Relaxed structures: Ga2AlPAs2

One point defect at a time was put into Ga2AlPAs2: Ga-on-Al antisite; P vacancy; P-on-Ga antisite. The perfect cell has 30 atoms. Its lattice was held, and the atoms relaxed.

A neutral Ga-on-Al antisite in Ga2AlPAs2 (Imm2), 30-atom cell, relaxed in PBE (VASP):
30
Lattice="-6.0068 6.0076 2.8289 6.0068 6.0076 2.8289 0 8.0102 -5.6578" pbc="T T T"
Ga -1.947 10.015 -2.793
Ga 1.947 10.015 -2.793
Ga -1.946 14.017 -2.797
Ga 1.946 14.017 -2.797
P 0 2.005 -1.406
P 0 6.007 -1.401
As -4.02 10.013 -1.421
P 0 10.013 -1.401
As 4.02 10.013 -1.421
As -4.011 14.018 -1.414
P 0 14.018 -1.402
As 4.011 14.018 -1.414
Al 0 4.004 -0.071
Al 0 8.01 -0.071
Al 0 12.016 -0.071
Al 0 16.021 -0.071
Ga -4.06 8.01 0.035
Ga 4.06 8.01 0.035
Ga -4.06 12.014 0.036
Ga 4.06 12.014 0.036
As -1.988 4.005 1.407
As 1.988 4.005 1.407
As -1.988 8.01 1.407
As 1.988 8.01 1.407
As -1.988 12.015 1.408
As 1.988 12.015 1.408
Ga -1.946 10.013 2.863
Ga 1.946 10.013 2.863
P 0 10.01 4.252
Ga 0 12.015 5.594

A neutral P vacancy in Ga2AlPAs2 (Imm2), 30-atom cell, spin-polarized, relaxed in PBE (VASP):
29
Lattice="-6.0068 6.0076 2.8289 6.0068 6.0076 2.8289 0 8.0102 -5.6578" pbc="T T T"
Ga -1.952 10.007 -2.882
Ga 1.952 10.007 -2.882
Ga -1.979 13.941 -2.77
Ga 1.979 13.941 -2.77
P 0 10.044 -1.463
P 0 2.047 -1.436
As -4.009 10.049 -1.433
As 4.009 10.049 -1.433
P 0 14.023 -1.417
As -4.057 13.891 -1.335
As 4.057 13.891 -1.335
Al 0 4.255 -0.43
Al 0 12.033 -0.096
Al 0 16.017 -0.06
Ga -4.086 8.004 -0.039
Ga 4.086 8.004 -0.039
Al 0 8.314 0.148
Ga -4.27 11.869 0.306
Ga 4.27 11.869 0.306
As -1.908 4.032 1.29
As 1.908 4.032 1.29
As -2.049 7.974 1.43
As 2.049 7.974 1.43
As -1.983 11.987 1.388
As 1.983 11.987 1.388
Ga -1.937 10.032 2.883
Ga 1.937 10.032 2.883
P 0 10.02 4.276
Al 0 12.045 5.616

A neutral P-on-Ga antisite in Ga2AlPAs2 (Imm2), 30-atom cell, relaxed in PBE (VASP):
30
Lattice="-6.0068 6.0076 2.8289 6.0068 6.0076 2.8289 0 8.0102 -5.6578" pbc="T T T"
Ga -1.948 10.015 -2.791
Ga 1.936 10.016 -2.804
Ga -1.948 14.021 -2.791
Ga 1.932 14.013 -2.814
As 4.016 14.045 -1.458
P 0.002 2.007 -1.392
P 0.05 6.004 -1.372
As -4.018 10.015 -1.421
P -0.002 10.013 -1.403
As 4.016 9.984 -1.441
As -4.02 14.015 -1.421
P 0.003 14.02 -1.402
Al -0.001 4.004 -0.062
Al -0.001 8.014 -0.075
Al -0.007 12.018 -0.078
Al 0.006 16.02 -0.074
Ga -4.064 8.022 0.04
Ga -4.045 12.016 0.037
P 4.074 12.018 0.049
Ga 4.062 8.006 0.053
As -1.989 4.008 1.413
As 1.993 4.001 1.4
As -1.987 8.006 1.402
As 1.982 8.017 1.405
As -1.978 12.021 1.41
As 1.935 12.012 1.441
Ga -1.943 10.01 2.851
Ga 1.943 10.001 2.879
P -0.009 10.006 4.26
Al 0.011 12.01 5.576
